Relaxed structures: Li2Sn5

The amount of Bi in Li2Sn5 was varied, by putting it in place of one Sn atom (site 2 of 2) in cells of 28 and 14 atoms. In each cell the atoms and the lattice relaxed.

Li2Sn5 (P4/mbm), relaxed in r2SCAN (VASP):
{"group": "P4/mbm", "cell": {"a": 10.231, "c": 3.13}, "sites": [["Li", "4h", 0.175, 0.675, 0.5], ["Sn", "2d", 0, 0.5, 0], ["Sn", "8i", 0.0687, 0.2048, 0]]}

Li2Sn5 (P4/mbm), relaxed in LAK (VASP):
{"group": "P4/mbm", "cell": {"a": 10.474, "c": 3.21}, "sites": [["Li", "4h", 0.1742, 0.6742, 0.5], ["Sn", "2d", 0, 0.5, 0], ["Sn", "8i", 0.0701, 0.2065, 0]]}

Li2Sn5 (P4/mbm), relaxed in LDA (SIESTA):
{"group": "P4/mbm", "cell": {"a": 10.107, "c": 3.093}, "sites": [["Li", "4h", 0.174, 0.674, 0.5], ["Sn", "2d", 0, 0.5, 0], ["Sn", "8i", 0.0699, 0.2041, 0]]}

Bi substituting for Sn (site 2 of 2) in Li2Sn5 (P4/mbm), 5% Bi, relaxed in r2SCAN (VASP):
{"group": "Cmmm", "cell": {"a": 14.308, "b": 14.719, "c": 6.294}, "sites": [["Bi", "2b", 0, 0.5, 0], ["Li", "8n", 0, 0.1716, 0.2555], ["Li", "8o", 0.176, 0.5, 0.2545], ["Sn", "2a", 0, 0, 0], ["Sn", "2c", 0, 0.5, 0.5], ["Sn", "2d", 0, 0, 0.5], ["Sn", "8p", 0.1133, 0.311, 0], ["Sn", "8p", 0.1836, 0.1112, 0], ["Sn", "8q", 0.1126, 0.3166, 0.5], ["Sn", "8q", 0.1825, 0.1118, 0.5]]}

Bi substituting for Sn (site 2 of 2) in Li2Sn5 (P4/mbm), 5% Bi, relaxed in PBEsol (GPAW):
{"group": "Cmmm", "cell": {"a": 14.181, "b": 14.625, "c": 6.247}, "sites": [["Bi", "2b", 0, 0.5, 0], ["Li", "8n", 0, 0.1726, 0.2509], ["Li", "8o", 0.1769, 0.5, 0.2537], ["Sn", "2a", 0, 0, 0], ["Sn", "2c", 0, 0.5, 0.5], ["Sn", "2d", 0, 0, 0.5], ["Sn", "8p", 0.1139, 0.3119, 0], ["Sn", "8p", 0.1832, 0.1112, 0], ["Sn", "8q", 0.1129, 0.3168, 0.5], ["Sn", "8q", 0.1818, 0.1126, 0.5]]}

Bi substituting for Sn (site 2 of 2) in Li2Sn5 (P4/mbm), 5% Bi, relaxed in LAK (VASP):
{"group": "Cmmm", "cell": {"a": 14.639, "b": 15.147, "c": 6.442}, "sites": [["Bi", "2b", 0, 0.5, 0], ["Li", "8n", 0, 0.1711, 0.2522], ["Li", "8o", 0.1765, 0.5, 0.2557], ["Sn", "2a", 0, 0, 0], ["Sn", "2c", 0, 0.5, 0.5], ["Sn", "2d", 0, 0, 0.5], ["Sn", "8p", 0.1117, 0.311, 0], ["Sn", "8p", 0.1826, 0.1102, 0], ["Sn", "8q", 0.1109, 0.3177, 0.5], ["Sn", "8q", 0.1816, 0.1095, 0.5]]}

Bi substituting for Sn (site 2 of 2) in Li2Sn5 (P4/mbm), 5% Bi, relaxed in LDA (SIESTA):
{"group": "Cmmm", "cell": {"a": 14.122, "b": 14.553, "c": 6.211}, "sites": [["Bi", "2b", 0, 0.5, 0], ["Li", "8n", 0, 0.1721, 0.2507], ["Li", "8o", 0.1768, 0.5, 0.2544], ["Sn", "2a", 0, 0, 0], ["Sn", "2c", 0, 0.5, 0.5], ["Sn", "2d", 0, 0, 0.5], ["Sn", "8p", 0.1136, 0.3111, 0], ["Sn", "8p", 0.1841, 0.111, 0], ["Sn", "8q", 0.1125, 0.3159, 0.5], ["Sn", "8q", 0.1824, 0.1125, 0.5]]}

Bi substituting for Sn (site 2 of 2) in Li2Sn5 (P4/mbm), 10% Bi, relaxed in r2SCAN (VASP):
{"group": "Cmmm", "cell": {"a": 14.149, "b": 15.065, "c": 3.138}, "sites": [["Bi", "2b", 0, 0.5, 0], ["Li", "4h", 0.181, 0.5, 0.5], ["Li", "4j", 0, 0.169, 0.5], ["Sn", "2a", 0, 0, 0], ["Sn", "8p", 0.1147, 0.3092, 0], ["Sn", "8p", 0.1827, 0.1121, 0]]}

Bi substituting for Sn (site 2 of 2) in Li2Sn5 (P4/mbm), 10% Bi, relaxed in PBEsol (GPAW):
{"group": "Cmmm", "cell": {"a": 14.111, "b": 14.889, "c": 3.111}, "sites": [["Bi", "2b", 0, 0.5, 0], ["Li", "4h", 0.1804, 0.5, 0.5], ["Li", "4j", 0, 0.1705, 0.5], ["Sn", "2a", 0, 0, 0], ["Sn", "8p", 0.1156, 0.3104, 0], ["Sn", "8p", 0.1822, 0.1122, 0]]}

Bi substituting for Sn (site 2 of 2) in Li2Sn5 (P4/mbm), 10% Bi, relaxed in LAK (VASP):
{"group": "Cmmm", "cell": {"a": 14.511, "b": 15.418, "c": 3.226}, "sites": [["Bi", "2b", 0, 0.5, 0], ["Li", "4h", 0.1804, 0.5, 0.5], ["Li", "4j", 0, 0.1684, 0.5], ["Sn", "2a", 0, 0, 0], ["Sn", "8p", 0.1127, 0.3085, 0], ["Sn", "8p", 0.1828, 0.1101, 0]]}

Bi substituting for Sn (site 2 of 2) in Li2Sn5 (P4/mbm), 10% Bi, relaxed in LDA (SIESTA):
{"group": "Cmmm", "cell": {"a": 14.044, "b": 14.803, "c": 3.1}, "sites": [["Bi", "2b", 0, 0.5, 0], ["Li", "4h", 0.181, 0.5, 0.5], ["Li", "4j", 0, 0.1694, 0.5], ["Sn", "2a", 0, 0, 0], ["Sn", "8p", 0.1145, 0.3096, 0], ["Sn", "8p", 0.183, 0.1118, 0]]}
